Computed properties of In3Te2S2 (C2/m)

This crystal was derived from Sc3Te2S2 (C2/m) by replacing Sc by In.

VASP relaxed the cell in r2SCAN, with PBE PAW potentials (S, In_d, Te), a 450 eV cutoff, Gaussian smearing of 0.1 eV. A copy was also relaxed with PBEsol (VASP) and the machine-learned potential MACE-MPA-0.

Computing times, on virtual CPUs of a shared Intel Xeon server
Method | k-points | One run
r2SCAN (VASP) | 10×10×5 | not given
r2SCAN (GPAW) | 10×10×5 | 8.8 min on 8 CPUs
PBEsol (VASP) | 10×10×5 | not given
MACE-MPA-0 | n/a | under 1 s on 1 CPU
One run is the wall time to compute the 7-atom cell from scratch, at fixed geometry with those k-points, plus any analysis of its bands, orbitals and charges, which differs between methods.

The formation energy's elemental references include the S8 molecule. The density of states is a broadened average over interpolated bands, and can be 20% or more from the value at the Fermi level itself.

data_In3Te2S2
_symmetry_space_group_name_H-M 'C2/m'
_symmetry_Int_Tables_number 12
_cell_length_a 13.255
_cell_length_b 4.023
_cell_length_c 7.101
_cell_angle_alpha 90
_cell_angle_beta 97.35
_cell_angle_gamma 90
loop_
_atom_site_label
_atom_site_fract_x
_atom_site_fract_y
_atom_site_fract_z
S1 0.3653 0 0.1026
In1 0 0 0
In2 0.745 0 0.2346
Te1 0.1185 0 0.383

Property | r2SCAN | PBEsol | MACE-MPA-0
Formation energy (eV/atom) | −0.509 | −0.378 | −0.376
Volume per atom (Å³) | 26.82 | 25.88 | 27.66
Bulk modulus (GPa) | n/a | n/a | 39
Density of states at E_F (states/eV per atom) | 0.23 | 0.25 | n/a

It has no band gap in r2SCAN, and the states at the Fermi level are mainly In s and Te p.

At 0 K, MACE-MPA-0 finds a vibration that is very soft or unstable.